Relaxed structures from a DFT study of Pb on Si's site in GeSi (F-43m); ordered model, neutral

They can include metastable forms, forms that only their symmetry keeps from distorting, and reference structures, such as a clean host or a free molecule. Many lattices were held, and may come from another functional.

A supercell with the defect (32 Ge, 1 Pb and 31 Si atoms), relaxed in r2SCAN:
64
Lattice="0 11.1066 0 -11.1066 0 0 0 0 11.1066" pbc="T T T"
Ge -5.553 0.002 0.001
Ge -2.776 2.775 0.001
Ge -11.104 5.554 0.001
Ge -5.535 5.571 -0.001
Ge -8.331 8.33 0.001
Ge -2.794 8.313 -0.001
Pb -9.718 1.386 1.389
Si -4.165 1.388 1.389
Si -6.91 4.197 1.386
Si -1.421 4.197 1.392
Si -9.719 6.941 1.389
Si -4.165 6.941 1.389
Si -6.909 9.685 1.392
Si -1.422 9.685 1.386
Ge -2.776 0.002 2.774
Ge -5.553 2.775 2.774
Ge -8.331 5.554 2.774
Ge -2.794 5.571 2.777
Ge -11.104 8.33 2.774
Ge -5.535 8.313 2.777
Ge -0.122 2.899 2.898
Ge -8.206 10.984 2.899
Si -6.909 1.385 4.198
Si -1.421 1.391 4.198
Si -9.722 4.197 4.198
Si -4.167 4.165 4.166
Si -6.942 6.939 4.166
Si -1.389 6.943 4.166
Si -9.716 9.685 4.198
Si -4.164 9.718 4.166
Ge -11.104 0.002 5.553
Ge -5.535 0 5.571
Ge -8.331 2.775 5.553
Ge -2.794 2.778 5.571
Ge -5.554 5.553 5.552
Ge 0 5.571 5.57
Ge -8.329 8.313 5.571
Ge -2.775 8.331 5.552
Si -9.719 1.388 6.942
Si -4.165 1.388 6.942
Si -6.942 4.165 6.94
Si -1.389 4.165 6.944
Si -9.719 6.941 6.942
Si -4.165 6.941 6.942
Si -6.942 9.718 6.944
Si -1.389 9.717 6.94
Ge -8.331 0.002 8.329
Ge -2.794 0 8.312
Ge -11.104 2.775 8.329
Ge -5.535 2.778 8.312
Ge -8.329 5.571 8.312
Ge -2.775 5.553 8.33
Ge -5.554 8.331 8.33
Ge 0 8.313 8.312
Si -6.909 1.391 9.686
Si -1.421 1.385 9.686
Si -9.716 4.197 9.686
Si -4.163 4.165 9.718
Si -6.942 6.943 9.718
Si -1.389 6.939 9.718
Si -9.722 9.685 9.686
Si -4.167 9.717 9.719
Ge -8.207 2.899 10.984
Ge -0.122 10.984 10.983

A supercell with the defect (108 Ge, 1 Pb and 107 Si atoms), relaxed in r2SCAN:
216
Lattice="0 16.6599 0 -16.6599 0 0 0 0 16.6599" pbc="T T T"
Ge -11.105 0.002 0.003
Ge -8.328 2.778 -0.002
Ge -2.778 2.774 0.002
Ge -16.657 5.555 0.003
Ge -5.554 5.555 -0.001
Ge -13.882 8.332 -0.002
Ge -2.778 8.331 -0.001
Ge -11.105 11.105 -0.001
Ge -0.001 11.105 -0.002
Ge -13.885 13.882 0.002
Ge -8.328 13.882 -0.001
Ge -2.805 13.855 -0.001
Pb -15.268 1.391 1.385
Si -9.714 1.388 1.389
Si -4.17 1.388 1.389
Si -12.455 4.204 1.385
Si -6.942 4.166 1.389
Si -1.428 4.204 1.394
Si -15.272 6.946 1.389
Si -9.7 6.96 1.389
Si -4.184 6.96 1.388
Si -12.494 9.718 1.389
Si -6.942 9.718 1.388
Si -1.39 9.718 1.389
Si -15.272 12.49 1.389
Si -9.7 12.476 1.388
Si -4.183 12.477 1.389
Si -12.456 15.232 1.394
Si -1.427 15.233 1.386
Si -6.942 15.27 1.389
Ge -8.328 -0.001 2.778
Ge -2.779 0.003 2.774
Ge -11.105 2.774 2.774
Ge -5.555 2.778 2.778
Ge -13.886 5.555 2.774
Ge -8.328 5.555 2.777
Ge -2.806 5.583 2.778
Ge -11.105 8.331 2.777
Ge -5.562 8.339 2.779
Ge -0.001 8.332 2.778
Ge -13.882 11.105 2.778
Ge -8.321 11.098 2.779
Ge -2.778 11.106 2.777
Ge -16.657 13.881 2.774
Ge -11.077 13.854 2.778
Ge -5.554 13.882 2.777
Ge -0.127 2.903 2.904
Ge -13.757 16.532 2.904
Si -12.456 1.383 4.205
Si -6.942 1.388 4.167
Si -1.427 1.39 4.204
Si -15.277 4.204 4.205
Si -9.719 4.164 4.165
Si -4.17 4.167 4.168
Si -12.496 6.941 4.165
Si -6.943 6.942 4.167
Si -1.392 6.946 4.168
Si -15.272 9.718 4.167
Si -9.718 9.717 4.167
Si -4.167 9.719 4.167
Si -12.492 12.49 4.168
Si -6.941 12.493 4.167
Si -1.388 12.494 4.165
Si -15.269 15.233 4.204
Si -9.713 15.268 4.168
Si -4.165 15.271 4.165
Ge -16.657 0.003 5.555
Ge -11.076 -0.001 5.583
Ge -5.554 0 5.555
Ge -13.885 2.774 5.554
Ge -8.328 2.778 5.555
Ge -2.805 2.778 5.582
Ge -11.107 5.553 5.553
Ge -5.555 5.556 5.555
Ge -0.001 5.583 5.583
Ge -13.882 8.331 5.555
Ge -8.33 8.33 5.554
Ge -2.779 8.333 5.555
Ge -11.104 11.105 5.555
Ge -5.553 11.107 5.554
Ge 0 11.105 5.555
Ge -13.882 13.855 5.582
Ge -8.327 13.881 5.555
Ge -2.776 13.884 5.553
Si -15.272 1.388 6.947
Si -12.496 4.164 6.942
Si -6.943 4.167 6.943
Si -1.392 4.167 6.947
Si -9.719 6.941 6.942
Si -4.166 6.942 6.943
Si -12.493 9.717 6.943
Si -6.942 9.718 6.943
Si -1.391 9.719 6.943
Si -9.718 12.494 6.943
Si -4.165 12.495 6.942
Si -12.492 15.268 6.947
Si -6.941 15.269 6.943
Si -1.388 15.271 6.942
Si -9.7 1.389 6.961
Si -4.183 1.387 6.96
Si -15.271 6.96 6.961
Si -15.273 12.477 6.96
Ge -13.882 -0.001 8.331
Ge -2.778 0 8.331
Ge -11.105 2.778 8.331
Ge -5.561 2.78 8.338
Ge -0.001 2.778 8.331
Ge -13.882 5.555 8.331
Ge -8.33 5.555 8.329
Ge -2.779 5.556 8.332
Ge -11.105 8.33 8.329
Ge -5.553 8.33 8.33
Ge -0.002 8.339 8.338
Ge -13.88 11.099 8.338
Ge -8.329 11.106 8.33
Ge -2.778 11.107 8.329
Ge -11.104 13.881 8.332
Ge -5.553 13.882 8.329
Ge 0 13.882 8.331
Ge -8.321 16.658 8.338
Si -12.494 1.388 9.719
Si -6.942 1.388 9.718
Si -1.39 1.388 9.719
Si -15.272 4.166 9.719
Si -9.718 4.167 9.718
Si -4.166 4.167 9.72
Si -12.493 6.942 9.718
Si -6.942 6.942 9.719
Si -1.391 6.942 9.719
Si -15.271 9.718 9.718
Si -9.718 9.718 9.719
Si -4.166 9.718 9.719
Si -12.493 12.493 9.72
Si -6.942 12.494 9.719
Si -1.391 12.493 9.718
Si -15.272 15.27 9.719
Si -9.717 15.269 9.719
Si -4.167 15.269 9.718
Ge -11.105 0 11.105
Ge -0.001 -0.001 11.105
Ge -13.882 2.778 11.105
Ge -8.321 2.78 11.097
Ge -2.778 2.778 11.105
Ge -11.104 5.556 11.104
Ge -5.553 5.555 11.107
Ge 0 5.555 11.105
Ge -13.88 8.339 11.097
Ge -8.329 8.331 11.106
Ge -2.778 8.33 11.107
Ge -11.105 11.107 11.107
Ge -5.553 11.106 11.106
Ge -0.002 11.098 11.098
Ge -13.882 13.882 11.105
Ge -8.33 13.882 11.107
Ge -2.779 13.881 11.104
Ge -5.562 16.658 11.098
Si -15.272 1.388 12.491
Si -9.7 1.388 12.477
Si -4.184 1.389 12.477
Si -12.492 4.168 12.49
Si -6.941 4.167 12.494
Si -1.388 4.164 12.496
Si -9.718 6.942 12.495
Si -4.165 6.941 12.495
Si -15.272 6.96 12.477
Si -12.493 9.719 12.494
Si -6.942 9.718 12.495
Si -1.391 9.717 12.494
Si -15.271 12.476 12.477
Si -9.719 12.495 12.495
Si -4.166 12.494 12.495
Si -12.496 15.272 12.496
Si -6.943 15.269 12.494
Si -1.392 15.268 12.49
Ge -13.886 0.002 13.882
Ge -8.328 0 13.881
Ge -2.806 -0.001 13.853
Ge -16.657 2.774 13.882
Ge -11.076 2.779 13.853
Ge -5.554 2.778 13.881
Ge -13.881 5.583 13.853
Ge -8.327 5.556 13.881
Ge -2.776 5.553 13.883
Ge -11.104 8.333 13.881
Ge -5.553 8.33 13.882
Ge 0 8.331 13.881
Ge -13.882 11.105 13.881
Ge -8.33 11.107 13.882
Ge -2.779 11.105 13.881
Ge -11.107 13.884 13.883
Ge -5.555 13.881 13.881
Ge -0.001 13.854 13.853
Si -12.455 1.392 15.232
Si -1.428 1.383 15.233
Si -15.268 4.204 15.232
Si -15.277 15.232 15.233
Si -6.942 1.388 15.271
Si -9.713 4.168 15.269
Si -4.165 4.164 15.272
Si -12.492 6.946 15.269
Si -6.941 6.942 15.27
Si -1.388 6.941 15.272
Si -15.272 9.718 15.271
Si -9.718 9.719 15.27
Si -4.166 9.717 15.27
Si -12.496 12.495 15.272
Si -6.943 12.493 15.27
Si -1.392 12.49 15.269
Si -9.719 15.272 15.272
Si -4.17 15.268 15.269
Ge -13.75 2.909 16.527
Ge -0.127 16.532 16.533
Ge -5.555 -0.001 16.658
Ge -11.076 5.583 16.658
Ge -8.321 8.339 16.657
Ge -5.561 11.099 16.657

A supercell with the defect (32 Ge, 1 Pb and 31 Si atoms), relaxed in HSE06 with r2SCAN's correction to the forces for the k-mesh:
64
Lattice="0 11.0927 0 -11.0927 0 0 0 0 11.0927" pbc="T T T"
Ge -5.545 0.003 0.001
Ge -2.773 2.772 0.001
Ge -11.09 5.547 0.001
Ge -8.321 8.32 0.001
Pb -9.708 1.384 1.389
Si -4.161 1.386 1.387
Si -6.902 4.191 1.385
Si -1.42 4.191 1.39
Si -9.707 6.932 1.387
Si -4.16 6.932 1.387
Si -6.901 9.673 1.39
Si -1.42 9.673 1.385
Ge -2.772 0.003 2.771
Ge -5.546 2.772 2.771
Ge -8.321 5.547 2.77
Ge -2.789 5.565 2.773
Ge -11.09 8.32 2.771
Ge -5.528 8.303 2.773
Ge -0.12 2.894 2.893
Ge -8.198 10.973 2.893
Si -6.901 1.384 4.193
Si -1.42 1.389 4.193
Si -9.709 4.191 4.193
Si -4.162 4.16 4.161
Si -6.933 6.93 4.16
Si -1.388 6.934 4.161
Si -9.704 9.673 4.193
Si -4.159 9.705 4.161
Ge -11.09 0.003 5.546
Ge -8.321 2.772 5.546
Ge -5.546 5.547 5.545
Ge -2.772 8.321 5.545
Ge -5.528 0 5.563
Ge -2.79 2.775 5.563
Ge 0 5.565 5.563
Ge -8.318 8.303 5.563
Si -9.707 1.386 6.934
Si -4.16 1.386 6.934
Si -6.933 4.159 6.932
Si -1.387 4.16 6.936
Si -9.707 6.932 6.934
Si -4.161 6.932 6.934
Si -6.933 9.705 6.935
Si -1.387 9.705 6.932
Ge -8.321 0.003 8.319
Ge -2.789 0 8.301
Ge -11.09 2.772 8.319
Ge -5.528 2.775 8.301
Ge -2.772 5.547 8.32
Ge -8.318 5.564 8.302
Ge -5.546 8.321 8.32
Ge 0 8.303 8.301
Si -6.901 1.388 9.674
Si -1.42 1.383 9.675
Si -9.704 4.191 9.675
Si -4.159 4.159 9.707
Si -6.933 6.934 9.707
Si -1.387 6.93 9.707
Si -9.709 9.673 9.674
Si -4.162 9.705 9.707
Ge -8.2 2.892 10.973
Ge -0.119 10.973 10.971
Ge -5.528 5.564 11.091
Ge -2.79 8.303 11.091

A supercell with the defect (32 Ge, 1 Pb and 31 Si atoms), relaxed in PBEsol with r2SCAN's correction to the forces for the k-mesh:
64
Lattice="0 11.1205 0 -11.1205 0 0 0 0 11.1205" pbc="T T T"
Ge -5.559 0.003 0.001
Ge -2.779 2.779 0.001
Ge -11.118 5.561 0.001
Ge -8.342 8.341 0.001
Pb -9.731 1.388 1.392
Si -4.171 1.39 1.391
Si -6.918 4.202 1.389
Si -1.424 4.203 1.392
Si -9.731 6.95 1.391
Si -4.171 6.949 1.39
Si -6.917 9.696 1.392
Si -1.424 9.697 1.39
Ge -2.78 0.003 2.778
Ge -5.56 2.779 2.778
Ge -8.342 5.561 2.778
Ge -2.797 5.579 2.78
Ge -11.118 8.341 2.778
Ge -5.542 8.323 2.78
Ge -0.123 2.903 2.903
Ge -8.216 10.997 2.903
Si -6.917 1.388 4.204
Si -1.424 1.39 4.204
Si -9.733 4.203 4.204
Si -4.172 4.17 4.171
Si -6.951 6.948 4.171
Si -1.391 6.952 4.171
Si -9.73 9.697 4.204
Si -4.169 9.73 4.171
Ge -11.118 0.003 5.56
Ge -5.541 0 5.577
Ge -8.342 2.779 5.56
Ge -2.797 2.782 5.577
Ge -5.561 5.56 5.559
Ge 0 5.579 5.577
Ge -8.339 8.323 5.577
Ge -2.779 8.342 5.559
Si -6.951 4.17 6.949
Si -1.391 9.73 6.949
Si -9.731 1.39 6.951
Si -4.171 1.39 6.951
Si -1.391 4.17 6.953
Si -9.73 6.949 6.951
Si -4.171 6.95 6.951
Si -6.951 9.73 6.952
Ge -8.342 0.002 8.34
Ge -2.797 -0.001 8.322
Ge -11.118 2.779 8.34
Ge -5.542 2.782 8.322
Ge -8.338 5.578 8.323
Ge -2.779 5.56 8.341
Ge -5.561 8.342 8.341
Ge 0 8.323 8.322
Si -6.918 1.391 9.698
Si -1.424 1.387 9.698
Si -9.729 4.202 9.698
Si -4.169 4.17 9.731
Si -1.391 6.948 9.731
Si -6.951 6.951 9.731
Si -9.733 9.697 9.697
Si -4.172 9.73 9.731
Ge -8.217 2.902 10.997
Ge -0.122 10.998 10.997
Ge -5.542 5.578 11.119
Ge -2.797 8.323 11.119
